Relaxed structures: BaCuAs

In BaCuAs, one As atom in 10 was replaced by P, S or Sb. All runs used one cell of 30 atoms, in which the atoms and the lattice relaxed.

BaCuAs (I41md), relaxed in r2SCAN+rVV10 (our DFT code):
{"group": "I4_1md", "cell": {"a": 4.437, "c": 14.919}, "sites": [["As", "4a", 0, 0, 0.582], ["Ba", "4a", 0, 0, 0.0001], ["Cu", "4a", 0, 0, 0.4146]]}

BaCuAs (I41md), relaxed in HISS (our DFT code):
{"group": "I4_1md", "cell": {"a": 4.46, "c": 15.091}, "sites": [["As", "4a", 0, 0, 0.582], ["Ba", "4a", 0, 0, 0.9998], ["Cu", "4a", 0, 0, 0.4149]]}

BaCuAs (I41md), relaxed in optB88-vdW (CP2K):
{"group": "I4_1md", "cell": {"a": 4.519, "c": 15.237}, "sites": [["As", "4a", 0, 0, 0.582], ["Ba", "4a", 0, 0, 0], ["Cu", "4a", 0, 0, 0.4148]]}

P substituting for As in BaCuAs (I41md), 1 in 10, relaxed in r2SCAN (our DFT code):
30
Lattice="-4.4639 -8.8977 0 -8.9278 4.4488 0 6.6958 2.2244 -7.4698" pbc="T T T"
Ba -2.229 -2.22 -7.461
Ba 2.228 -2.221 -7.467
Ba -2.228 2.221 -7.467
Ba 2.229 2.22 -7.461
As 0.002 -4.433 -6.245
As -4.466 -0.001 -6.246
P 0 0 -6.241
As 4.466 0.001 -6.246
As -0.002 4.433 -6.245
Cu 0.001 -2.108 -5.051
Cu -0.001 2.108 -5.051
Cu 0.008 -6.668 -5.006
Cu -4.472 -2.23 -5.006
Cu -4.464 2.224 -5.009
Ba -6.686 -4.449 -3.729
Ba -2.232 -4.449 -3.743
Ba -6.705 0 -3.729
Ba -2.236 0 -3.743
Ba 2.236 0 -3.743
As -4.462 -6.678 -2.525
As -8.92 -2.226 -2.499
As -4.472 -2.223 -2.499
As -0.001 -2.22 -2.525
As -4.464 2.224 -2.509
Cu -6.695 -6.677 -1.275
Cu -11.161 -2.227 -1.281
Cu -2.231 -2.222 -1.281
Cu -6.697 2.228 -1.275
Cu -6.696 -2.224 -1.167
Ba 0 0 -0.003

P substituting for As in BaCuAs (I41md), 1 in 10, relaxed in PBEsol (our DFT code):
30
Lattice="-4.3997 -8.7676 0 -8.7994 4.3838 0 6.5995 2.1919 -7.3756" pbc="T T T"
Ba -2.196 -2.186 -7.362
Ba 2.195 -2.185 -7.368
Ba -2.195 2.185 -7.368
Ba 2.196 2.187 -7.362
Ba 6.6 2.192 -7.374
As 0.002 -4.366 -6.164
As -4.404 -0.001 -6.167
P 0 0 -6.163
As 4.404 0.001 -6.167
As -0.002 4.366 -6.164
Cu 0.001 -2.089 -4.993
Cu -0.001 2.089 -4.993
Cu -4.4 2.192 -4.951
Cu 0.009 -6.569 -4.947
Cu -4.408 -2.199 -4.947
Ba -6.592 -4.384 -3.677
Ba -2.2 -4.384 -3.689
Ba -6.607 0 -3.677
Ba -2.201 0 -3.695
Ba 2.201 0 -3.695
As -4.399 -6.579 -2.492
As -8.79 -2.195 -2.466
As -4.409 -2.189 -2.466
As -0.001 -2.189 -2.492
As -4.4 2.192 -2.475
Cu -6.598 -6.579 -1.264
Cu -11.001 -2.195 -1.27
Cu -2.198 -2.189 -1.27
Cu -6.601 2.195 -1.264
Cu -6.6 -2.192 -1.163

P substituting for As in BaCuAs (I41md), 1 in 10, relaxed in r2SCAN+rVV10 (our DFT code):
30
Lattice="-4.4363 -8.8425 0 -8.8726 4.4212 0 6.6544 2.2106 -7.4363" pbc="T T T"
Ba -2.215 -2.206 -7.426
Ba 2.214 -2.206 -7.432
Ba -2.214 2.206 -7.432
Ba 2.215 2.206 -7.426
As 0.002 -4.406 -6.216
As -4.439 -0.001 -6.218
P 0 0 -6.214
As 4.439 0.001 -6.218
As -0.002 4.406 -6.216
Cu 0.008 -6.626 -4.985
Cu -4.444 -2.217 -4.985
Cu 0.001 -2.104 -5.03
Cu -0.001 2.104 -5.03
Cu -4.436 2.211 -4.988
Ba -6.646 -4.421 -3.711
Ba -2.218 -4.421 -3.723
Ba -6.663 0 -3.711
Ba -2.221 0 -3.726
Ba 2.221 0 -3.726
As -4.435 -6.636 -2.513
As -8.864 -2.213 -2.488
As -4.445 -2.209 -2.488
As -0.001 -2.207 -2.513
As -4.436 2.211 -2.496
Cu -6.653 -6.635 -1.271
Cu -11.092 -2.213 -1.277
Cu -2.217 -2.208 -1.277
Cu -6.656 2.214 -1.271
Cu -6.654 -2.211 -1.168
Ba 0 0 -0.001

P substituting for As in BaCuAs (I41md), 1 in 10, relaxed in HISS (our DFT code):
30
Lattice="-4.4581 -8.8894 0 -8.9162 4.4447 0 6.6872 2.2224 -7.5224" pbc="T T T"
Ba -2.224 -2.216 -7.517
Ba 2.224 2.216 -7.517
As 0.001 -4.43 -6.288
As -4.46 -0.001 -6.289
P 0 0 -6.286
As 4.46 0.001 -6.289
As -0.001 4.43 -6.288
Cu 0 -2.127 -5.082
Cu 0 2.127 -5.082
Cu 0.007 -6.662 -5.039
Cu -4.465 -2.227 -5.039
Cu -4.458 2.222 -5.041
Ba -6.678 -4.445 -3.758
Ba -2.229 -4.445 -3.771
Ba -6.696 0 -3.758
Ba -2.229 0 -3.775
Ba 2.229 0 -3.775
As -4.457 -6.672 -2.54
As -8.908 -2.224 -2.516
As -4.466 -2.221 -2.516
As -0.001 -2.218 -2.54
As -4.458 2.222 -2.525
Cu -6.687 -6.671 -1.281
Cu -11.147 -2.225 -1.287
Cu -2.227 -2.22 -1.287
Cu -6.687 2.226 -1.281
Cu -6.687 -2.222 -1.186
Ba -4.464 -4.438 0.001
Ba -8.911 -0.006 0.001
Ba 0 0 -0.006

P substituting for As in BaCuAs (I41md), 1 in 10, relaxed in HSE06 (our DFT code):
30
Lattice="-4.466 -8.9039 0 -8.9319 4.4519 0 6.699 2.226 -7.5331" pbc="T T T"
Ba -2.228 -2.22 -7.528
Ba 2.228 -2.219 -7.532
Ba -2.228 2.219 -7.532
Ba 2.228 2.22 -7.528
As 0.001 -4.437 -6.296
As -4.468 -0.001 -6.298
P 0 0 -6.294
As 4.468 0.001 -6.298
As -0.001 4.437 -6.296
Cu 0 -2.129 -5.09
Cu 0 2.129 -5.09
Cu 0.007 -6.673 -5.046
Cu -4.473 -2.231 -5.046
Cu -4.466 2.226 -5.049
Ba -6.69 -4.452 -3.763
Ba -2.233 -4.452 -3.776
Ba -6.708 0 -3.763
Ba -2.233 0 -3.78
Ba 2.233 0 -3.78
As -4.465 -6.683 -2.544
As -8.924 -2.227 -2.519
As -4.474 -2.225 -2.519
As -0.001 -2.221 -2.544
As -4.466 2.226 -2.528
Cu -6.699 -6.682 -1.284
Cu -11.167 -2.228 -1.289
Cu -2.231 -2.224 -1.289
Cu -6.699 2.23 -1.284
Cu -6.699 -2.226 -1.186
Ba 0 0 -0.006

P substituting for As in BaCuAs (I41md), 1 in 10, relaxed in optB88-vdW (CP2K):
30
Lattice="-4.519 -9.0059 0 -9.0378 4.5028 0 6.7784 2.2515 -7.5934" pbc="T T T"
Ba -2.257 -2.25 -7.586
Ba 2.257 2.25 -7.586
As 0.002 -4.486 -6.346
As -4.52 0 -6.349
P 0 0 -6.344
As 4.52 0 -6.349
As -0.002 4.486 -6.346
Cu 0.008 -6.754 -5.087
Cu -4.528 -2.252 -5.087
Cu 0.002 -2.126 -5.141
Cu -0.002 2.126 -5.141
Cu -4.519 2.251 -5.093
Ba -6.767 -4.504 -3.791
Ba -2.26 -4.503 -3.808
Ba -6.79 0.001 -3.791
Ba -2.265 0 -3.804
Ba 2.265 0 -3.804
As -4.516 -6.757 -2.569
As -0.003 -2.249 -2.569
As -9.025 -2.254 -2.538
As -4.532 -2.249 -2.538
As -4.519 2.251 -2.55
Cu -6.777 -6.755 -1.294
Cu -11.289 -2.253 -1.301
Cu -2.267 -2.25 -1.301
Cu -6.78 2.252 -1.294
Cu -6.778 -2.252 -1.176
Ba -4.522 -4.502 0
Ba -9.035 -0.001 0
Ba 0 0 -0.007

S substituting for As in BaCuAs (I41md), 1 in 10, relaxed in r2SCAN (our DFT code):
30
Lattice="-4.4386 -9.0515 0 -8.8805 4.5274 0 6.6595 2.2621 -7.4723" pbc="T T T"
Ba -2.162 -2.255 -7.459
Ba 2.175 -2.266 -7.451
Ba -2.175 2.266 -7.451
Ba 2.162 2.255 -7.459
S 0 0 -6.469
As -0.005 -4.621 -6.271
As -4.406 0.009 -6.263
As 4.406 -0.009 -6.263
As 0.005 4.621 -6.271
Cu -0.029 -6.802 -5.002
Cu -4.41 -2.249 -5.002
Cu -4.44 2.264 -5.019
Cu 0.018 -2.731 -4.815
Cu -0.018 2.731 -4.815
Ba -2.14 0 -3.835
Ba 2.14 0 -3.835
Ba -6.746 -4.48 -3.724
Ba -6.573 -0.044 -3.724
Ba -2.219 -4.526 -3.646
As -4.454 -6.808 -2.482
As -8.903 -2.269 -2.504
As -4.416 -2.255 -2.504
As 0.016 -2.243 -2.482
As -4.44 2.264 -2.522
Cu -6.692 -6.81 -1.306
Cu -11.084 -2.283 -1.268
Cu -6.66 -2.262 -1.347
Cu -2.236 -2.241 -1.268
Cu -6.627 2.286 -1.306
Ba 0 0 -0.005

S substituting for As in BaCuAs (I41md), 1 in 10, relaxed in PBEsol (our DFT code):
30
Lattice="-4.379 -8.8486 0 -8.7567 4.4237 0 6.5679 2.2125 -7.3769" pbc="T T T"
Ba -6.568 -2.212 -7.375
Ba -2.153 -2.212 -7.368
Ba 2.159 -2.214 -7.364
Ba -2.159 2.214 -7.364
Ba 2.153 2.212 -7.368
S 0 0 -6.277
As -0.004 -4.475 -6.185
As -4.356 0.005 -6.176
As 4.356 -0.005 -6.176
As 0.004 4.475 -6.185
Cu -4.378 2.212 -4.959
Cu -0.013 -6.649 -4.939
Cu -4.366 -2.2 -4.939
Cu 0.005 -2.472 -4.845
Cu -0.005 2.472 -4.845
Ba -2.14 0.003 -3.76
Ba 2.14 -0.003 -3.76
Ba -6.609 -4.399 -3.681
Ba -6.526 -0.026 -3.681
Ba -2.19 -4.424 -3.638
As -4.385 -6.658 -2.458
As -8.768 -2.221 -2.459
As -4.367 -2.204 -2.459
As 0.006 -2.191 -2.458
As -4.378 2.212 -2.486
Cu -6.587 -6.656 -1.283
Cu -10.94 -2.236 -1.26
Cu -6.568 -2.212 -1.276
Cu -2.195 -2.189 -1.26
Cu -6.548 2.231 -1.283

S substituting for As in BaCuAs (I41md), 1 in 10, relaxed in r2SCAN+rVV10 (our DFT code):
30
Lattice="-4.4126 -8.975 0 -8.828 4.489 0 6.6203 2.243 -7.4351" pbc="T T T"
Ba -2.154 -2.237 -7.42
Ba 2.168 -2.247 -7.414
Ba -2.168 2.247 -7.414
Ba 2.154 2.237 -7.42
S 0 0 -6.399
As -0.005 -4.568 -6.24
As -4.385 0.007 -6.231
As 4.385 -0.007 -6.231
As 0.005 4.568 -6.24
Cu -0.024 -6.745 -4.978
Cu -4.389 -2.23 -4.978
Cu -4.414 2.244 -4.996
Cu 0.013 -2.647 -4.821
Cu -0.013 2.647 -4.821
Ba -2.136 0 -3.81
Ba 2.136 0 -3.81
Ba -6.69 -4.449 -3.705
Ba -6.551 -0.037 -3.705
Ba -2.206 -4.488 -3.638
As -4.425 -6.752 -2.472
As -8.846 -2.249 -2.487
As -4.394 -2.237 -2.487
As 0.012 -2.223 -2.472
As -4.414 2.244 -2.509
Cu -6.649 -6.753 -1.299
Cu -11.022 -2.263 -1.266
Cu -6.62 -2.243 -1.327
Cu -2.218 -2.223 -1.266
Cu -6.591 2.267 -1.299
Ba 0 0 -0.001

S substituting for As in BaCuAs (I41md), 1 in 10, relaxed in HSE06 (our DFT code):
30
Lattice="-4.4518 -9.0219 0 -8.9144 4.5163 0 6.6831 2.2528 -7.5292" pbc="T T T"
Ba -2.184 -2.251 -7.524
Ba 2.198 -2.263 -7.519
Ba -2.198 2.263 -7.519
Ba 2.184 2.251 -7.524
S 0 0 -6.472
As -0.003 -4.576 -6.317
As -4.422 0.003 -6.304
As 4.422 -0.003 -6.304
As 0.003 4.576 -6.317
Cu -4.457 2.258 -5.054
Cu -0.027 -6.77 -5.035
Cu -4.425 -2.252 -5.035
Cu 0.017 -2.637 -4.883
Cu -0.017 2.637 -4.883
Ba -2.165 -0.002 -3.857
Ba 2.165 0.002 -3.857
Ba -6.762 -4.473 -3.758
Ba -6.604 -0.032 -3.758
Ba -2.226 -4.511 -3.698
As -4.462 -6.79 -2.504
As -8.925 -2.253 -2.511
As -4.441 -2.252 -2.511
As 0.011 -2.232 -2.504
As -4.457 2.258 -2.536
Cu -6.707 -6.786 -1.315
Cu -11.124 -2.263 -1.278
Cu -6.683 -2.253 -1.336
Cu -2.242 -2.243 -1.278
Cu -6.659 2.281 -1.315
Ba 0 0 -0.008

S substituting for As in BaCuAs (I41md), 1 in 10, relaxed in optB88-vdW (CP2K):
30
Lattice="-4.4948 -9.1178 0 -8.9939 4.5611 0 6.7443 2.2783 -7.5979" pbc="T T T"
Ba -2.199 -2.27 -7.58
Ba 2.209 -2.282 -7.581
Ba -2.209 2.282 -7.581
Ba 2.199 2.27 -7.58
S 0 0 -6.521
As 0 -4.625 -6.378
As -4.464 0.005 -6.367
As 4.464 -0.005 -6.367
As 0 4.625 -6.378
Cu -0.015 -6.852 -5.085
Cu -4.48 -2.266 -5.085
Cu -4.497 2.281 -5.106
Cu 0.004 -2.639 -4.946
Cu -0.004 2.639 -4.946
Ba -2.18 0.001 -3.877
Ba 2.18 -0.001 -3.877
Ba -6.808 -4.525 -3.789
Ba -6.68 -0.032 -3.789
Ba -2.247 -4.559 -3.725
As -4.497 2.281 -2.566
As -4.506 -6.861 -2.531
As -9.007 -2.282 -2.54
As -4.481 -2.275 -2.54
As 0.011 -2.257 -2.531
Cu -6.784 -6.853 -1.324
Cu -11.226 -2.292 -1.292
Cu -6.744 -2.278 -1.35
Cu -2.263 -2.265 -1.292
Cu -6.704 2.296 -1.324
Ba 0 0 -0.002

Sb substituting for As in BaCuAs (I41md), 1 in 10, relaxed in r2SCAN (our DFT code):
30
Lattice="-4.4801 -8.9923 0 -8.9593 4.4957 0 6.7197 2.2483 -7.5376" pbc="T T T"
Ba -6.72 -2.248 -7.532
As 0.003 -4.51 -6.3
As -4.472 -0.005 -6.297
Sb 0 0 -6.303
As 4.472 0.005 -6.297
As -0.003 4.51 -6.3
Cu -0.009 -6.749 -5.057
Cu -4.471 -2.243 -5.057
Cu -4.48 2.248 -5.054
Cu 0.001 -2.346 -5.01
Cu -0.001 2.346 -5.01
Ba -6.726 -4.499 -3.777
Ba -2.24 -4.496 -3.767
Ba -6.713 0.003 -3.777
Ba -2.274 -0.001 -3.72
Ba 2.274 0.001 -3.72
As -4.476 -6.742 -2.521
As -4.476 -2.255 -2.549
As -0.004 -2.25 -2.521
As -8.964 -2.241 -2.549
As -4.48 2.248 -2.537
Cu -6.72 -2.248 -1.403
Cu -6.703 -6.733 -1.281
Cu -2.252 -2.25 -1.275
Cu -11.187 -2.246 -1.275
Cu -6.736 2.237 -1.281
Ba -8.991 -4.533 -0.021
Ba -4.443 -4.534 -0.016
Ba -8.997 0.038 -0.016
Ba -4.448 0.037 -0.021

Sb substituting for As in BaCuAs (I41md), 1 in 10, relaxed in PBEsol (our DFT code):
30
Lattice="-4.4128 -8.8671 0 -8.8251 4.4333 0 6.6189 2.2169 -7.4411" pbc="T T T"
Ba -6.619 -2.217 -7.432
As 0.004 -4.45 -6.219
As -4.4 -0.005 -6.214
Sb 0 0 -6.22
As 4.4 0.005 -6.214
As -0.004 4.45 -6.219
Cu -0.01 -6.655 -4.999
Cu 0.001 -2.319 -4.95
Cu -4.402 -2.212 -4.999
Cu -4.413 2.217 -4.995
Cu 0 2.319 -4.95
Ba -6.627 -4.436 -3.724
Ba -2.206 -4.434 -3.714
Ba -6.611 0.002 -3.724
Ba -2.238 -0.001 -3.667
Ba 2.238 0.001 -3.667
As -4.409 -6.649 -2.487
As -8.831 -2.208 -2.514
As -4.407 -2.226 -2.514
As -0.004 -2.218 -2.487
As -4.413 2.217 -2.503
Cu -6.619 -2.217 -1.387
Cu -6.608 -6.64 -1.271
Cu -11.02 -2.214 -1.264
Cu -2.218 -2.22 -1.264
Cu -6.63 2.206 -1.271
Ba -8.857 -4.47 -0.018
Ba -4.376 -4.473 -0.012
Ba -8.862 0.039 -0.012
Ba -4.381 0.036 -0.018

Sb substituting for As in BaCuAs (I41md), 1 in 10, relaxed in r2SCAN+rVV10 (our DFT code):
30
Lattice="-4.4516 -8.9385 0 -8.9024 4.4688 0 6.677 2.2348 -7.503" pbc="T T T"
Ba -6.677 -2.235 -7.496
As 0.004 -4.483 -6.271
As -4.442 -0.006 -6.267
Sb 0 0 -6.273
As 4.442 0.006 -6.267
As -0.004 4.483 -6.271
Cu -0.009 -6.708 -5.036
Cu 0 -2.332 -4.989
Cu -4.442 -2.23 -5.036
Cu -4.451 2.234 -5.033
Cu 0 2.332 -4.989
Ba -6.684 -4.472 -3.758
Ba -6.67 0.003 -3.758
Ba -2.226 -4.469 -3.749
Ba -2.258 -0.001 -3.7
Ba 2.258 0.001 -3.7
As -4.448 -6.702 -2.509
As -8.907 -2.227 -2.536
As -4.447 -2.243 -2.536
As -0.004 -2.236 -2.509
As -4.451 2.234 -2.525
Cu -6.677 -2.235 -1.395
Cu -6.663 -6.692 -1.277
Cu -11.116 -2.232 -1.271
Cu -2.238 -2.237 -1.271
Cu -6.691 2.223 -1.277
Ba -8.935 -4.506 -0.021
Ba -4.414 -4.507 -0.015
Ba -8.94 0.038 -0.015
Ba -4.419 0.036 -0.021

Sb substituting for As in BaCuAs (I41md), 1 in 10, relaxed in HISS (our DFT code):
30
Lattice="-4.4765 -8.9865 0 -8.9517 4.4926 0 6.7141 2.247 -7.5893" pbc="T T T"
Ba -6.714 -2.247 -7.587
As 0.002 -4.51 -6.343
As -4.471 -0.003 -6.34
Sb 0 0 -6.343
As 4.471 0.003 -6.34
As -0.002 4.51 -6.343
Cu -0.009 -6.745 -5.09
Cu -4.467 -2.241 -5.09
Cu -4.476 2.246 -5.087
Cu 0.001 -2.343 -5.042
Cu -0.001 2.343 -5.042
Ba -6.721 -4.494 -3.806
Ba -2.238 -4.493 -3.796
Ba -6.708 0 -3.806
Ba -2.272 -0.001 -3.751
Ba 2.272 0.001 -3.751
As -4.47 -2.252 -2.566
As -8.959 -2.242 -2.566
As -4.476 2.246 -2.552
As -4.473 -6.736 -2.536
As -0.003 -2.251 -2.536
Cu -6.714 -2.247 -1.403
Cu -6.7 -6.729 -1.288
Cu -11.178 -2.245 -1.282
Cu -2.251 -2.249 -1.282
Cu -6.728 2.235 -1.288
Ba -8.983 -4.53 -0.023
Ba -4.441 -4.532 -0.019
Ba -8.987 0.038 -0.019
Ba -4.445 0.036 -0.023

Sb substituting for As in BaCuAs (I41md), 1 in 10, relaxed in HSE06 (our DFT code):
30
Lattice="-4.4836 -9.0003 0 -8.966 4.4995 0 6.7248 2.2504 -7.6002" pbc="T T T"
Ba -6.725 -2.25 -7.598
As 0.003 -4.516 -6.352
Sb 0 0 -6.354
As -0.003 4.516 -6.352
As -4.477 -0.003 -6.349
As 4.477 0.003 -6.349
Cu -0.009 -6.755 -5.098
Cu -4.474 -2.245 -5.098
Cu -4.483 2.25 -5.095
Cu 0.001 -2.344 -5.049
Cu -0.001 2.344 -5.049
Ba -6.731 -4.502 -3.812
Ba -2.242 -4.5 -3.801
Ba -6.718 0.001 -3.812
Ba -2.275 -0.001 -3.756
Ba 2.275 0.001 -3.756
As -4.477 -2.255 -2.569
As -8.973 -2.245 -2.569
As -4.483 2.25 -2.556
As -4.48 -6.747 -2.539
As -0.004 -2.254 -2.539
Cu -6.725 -2.25 -1.406
Cu -6.711 -6.74 -1.291
Cu -2.254 -2.252 -1.285
Cu -11.196 -2.249 -1.285
Cu -6.738 2.239 -1.291
Ba -8.997 -4.537 -0.022
Ba -4.449 -4.539 -0.019
Ba -9.001 0.038 -0.019
Ba -4.453 0.037 -0.022

Sb substituting for As in BaCuAs (I41md), 1 in 10, relaxed in optB88-vdW (CP2K):
30
Lattice="-4.5334 -9.0971 0 -9.0651 4.5478 0 6.7993 2.2747 -7.6652" pbc="T T T"
Ba -6.799 -2.275 -7.66
As 0.002 -4.565 -6.406
As -4.526 -0.003 -6.403
Sb 0 0 -6.408
As 4.526 0.003 -6.403
As -0.002 4.565 -6.406
Cu -0.009 -6.836 -5.141
Cu -0.007 -2.375 -5.088
Cu -4.524 -2.261 -5.141
Cu -4.533 2.274 -5.145
Cu 0.007 2.375 -5.088
Ba -6.804 -4.552 -3.844
Ba -2.267 -4.549 -3.831
Ba -6.794 0.003 -3.844
Ba -2.3 0.002 -3.786
Ba 2.3 -0.002 -3.786
As -4.528 -6.823 -2.559
As -9.072 -2.268 -2.591
As -4.526 -2.281 -2.591
As -0.005 -2.274 -2.559
As -4.533 2.274 -2.581
Cu -6.799 -2.275 -1.428
Cu -6.79 -6.808 -1.304
Cu -11.316 -2.273 -1.297
Cu -2.283 -2.276 -1.297
Cu -6.809 2.258 -1.304
Ba -9.096 -4.586 -0.022
Ba -4.5 -4.589 -0.018
Ba -9.099 0.04 -0.018
Ba -4.502 0.037 -0.022
